Relaxed structures: MgNiP

In MgNiP, every Ni atom was replaced by Ir or Pt. Each began in the structure of MgNiP, and the atoms and the lattice relaxed within its symmetry.

MgNiP (P-6m2), relaxed in PBEsol (our DFT code):
{"group": "P-6m2", "cell": {"a": 3.733, "c": 3.625}, "sites": [["Mg", "1a", 0, 0, 0], ["Ni", "1d", "1/3", "2/3", 0.5], ["P", "1f", "2/3", "1/3", 0.5]]}

MgNiP (P-6m2), relaxed in LDA (GPAW):
{"group": "P-6m2", "cell": {"a": 3.702, "c": 3.573}, "sites": [["Mg", "1a", 0, 0, 0], ["Ni", "1d", "1/3", "2/3", 0.5], ["P", "1f", "2/3", "1/3", 0.5]]}

MgNiP (P-6m2), relaxed in TM (VASP):
{"group": "P-6m2", "cell": {"a": 3.745, "c": 3.545}, "sites": [["Mg", "1a", 0, 0, 0], ["Ni", "1d", "1/3", "2/3", 0.5], ["P", "1f", "2/3", "1/3", 0.5]]}

MgNiP (P-6m2), relaxed in SCAN (GPAW):
{"group": "P-6m2", "cell": {"a": 3.72, "c": 3.677}, "sites": [["Mg", "1a", 0, 0, 0], ["Ni", "1d", "1/3", "2/3", 0.5], ["P", "1f", "2/3", "1/3", 0.5]]}

MgNiP (P-6m2), relaxed in optB88-vdW (SIESTA):
{"group": "P-6m2", "cell": {"a": 3.788, "c": 3.633}, "sites": [["Mg", "1a", 0, 0, 0], ["Ni", "1d", "1/3", "2/3", 0.5], ["P", "1f", "2/3", "1/3", 0.5]]}

MgIrP (P-6m2), unstable to distortion according to a learned potential, relaxed in PBEsol (our DFT code):
{"group": "P-6m2", "cell": {"a": 3.896, "c": 3.759}, "sites": [["Ir", "1d", "1/3", "2/3", 0.5], ["Mg", "1a", 0, 0, 0], ["P", "1f", "2/3", "1/3", 0.5]]}

MgIrP (P-6m2), unstable to distortion according to a learned potential, relaxed in LDA (GPAW):
{"group": "P-6m2", "cell": {"a": 3.878, "c": 3.7}, "sites": [["Ir", "1d", "1/3", "2/3", 0.5], ["Mg", "1a", 0, 0, 0], ["P", "1f", "2/3", "1/3", 0.5]]}

MgIrP (P-6m2), unstable to distortion according to a learned potential, relaxed in TM (VASP):
{"group": "P-6m2", "cell": {"a": 3.918, "c": 3.639}, "sites": [["Ir", "1d", "1/3", "2/3", 0.5], ["Mg", "1a", 0, 0, 0], ["P", "1f", "2/3", "1/3", 0.5]]}

MgIrP (P-6m2), unstable to distortion according to a learned potential, relaxed in optB88-vdW (SIESTA):
{"group": "P-6m2", "cell": {"a": 3.953, "c": 3.773}, "sites": [["Ir", "1d", "1/3", "2/3", 0.5], ["Mg", "1a", 0, 0, 0], ["P", "1f", "2/3", "1/3", 0.5]]}

MgPtP (P-6m2), unstable to distortion according to a learned potential, relaxed in PBEsol (our DFT code):
{"group": "P-6m2", "cell": {"a": 3.987, "c": 3.644}, "sites": [["Mg", "1a", 0, 0, 0], ["P", "1f", "2/3", "1/3", 0.5], ["Pt", "1d", "1/3", "2/3", 0.5]]}

MgPtP (P-6m2), unstable to distortion according to a learned potential, relaxed in LDA (GPAW):
{"group": "P-6m2", "cell": {"a": 3.967, "c": 3.591}, "sites": [["Mg", "1a", 0, 0, 0], ["P", "1f", "2/3", "1/3", 0.5], ["Pt", "1d", "1/3", "2/3", 0.5]]}

MgPtP (P-6m2), unstable to distortion according to a learned potential, relaxed in TM (VASP):
{"group": "P-6m2", "cell": {"a": 4.002, "c": 3.545}, "sites": [["Mg", "1a", 0, 0, 0], ["P", "1f", "2/3", "1/3", 0.5], ["Pt", "1d", "1/3", "2/3", 0.5]]}

MgPtP (P-6m2), unstable to distortion according to a learned potential, relaxed in SCAN (GPAW):
{"group": "P-6m2", "cell": {"a": 3.956, "c": 3.706}, "sites": [["Mg", "1a", 0, 0, 0], ["P", "1f", "2/3", "1/3", 0.5], ["Pt", "1d", "1/3", "2/3", 0.5]]}

MgPtP (P-6m2), unstable to distortion according to a learned potential, relaxed in optB88-vdW (SIESTA):
{"group": "P-6m2", "cell": {"a": 4.065, "c": 3.627}, "sites": [["Mg", "1a", 0, 0, 0], ["P", "1f", "2/3", "1/3", 0.5], ["Pt", "1d", "1/3", "2/3", 0.5]]}

MgPtP (P-6m2), held on the lattice of MgNiP, relaxed in r2SCAN (our DFT code):
{"group": "P-6m2", "cell": {"a": 3.729, "c": 3.68}, "sites": [["Mg", "1a", 0, 0, 0], ["P", "1f", "2/3", "1/3", 0.5], ["Pt", "1d", "1/3", "2/3", 0.5]]}

MgPtP (P-6m2), held on the lattice of MgNiP, relaxed in PBEsol (our DFT code):
{"group": "P-6m2", "cell": {"a": 3.733, "c": 3.625}, "sites": [["Mg", "1a", 0, 0, 0], ["P", "1f", "2/3", "1/3", 0.5], ["Pt", "1d", "1/3", "2/3", 0.5]]}

MgPtP (P-6m2), held on the lattice of MgNiP, relaxed in LDA (GPAW):
{"group": "P-6m2", "cell": {"a": 3.702, "c": 3.573}, "sites": [["Mg", "1a", 0, 0, 0], ["P", "1f", "2/3", "1/3", 0.5], ["Pt", "1d", "1/3", "2/3", 0.5]]}

MgPtP (P-6m2), held on the lattice of MgNiP, relaxed in TM (VASP):
{"group": "P-6m2", "cell": {"a": 3.746, "c": 3.544}, "sites": [["Mg", "1a", 0, 0, 0], ["P", "1f", "2/3", "1/3", 0.5], ["Pt", "1d", "1/3", "2/3", 0.5]]}

MgPtP (P-6m2), held on the lattice of MgNiP, relaxed in SCAN (GPAW):
{"group": "P-6m2", "cell": {"a": 3.72, "c": 3.677}, "sites": [["Mg", "1a", 0, 0, 0], ["P", "1f", "2/3", "1/3", 0.5], ["Pt", "1d", "1/3", "2/3", 0.5]]}

MgPtP (P-6m2), held on the lattice of MgNiP, relaxed in optB88-vdW (SIESTA):
{"group": "P-6m2", "cell": {"a": 3.788, "c": 3.633}, "sites": [["Mg", "1a", 0, 0, 0], ["P", "1f", "2/3", "1/3", 0.5], ["Pt", "1d", "1/3", "2/3", 0.5]]}
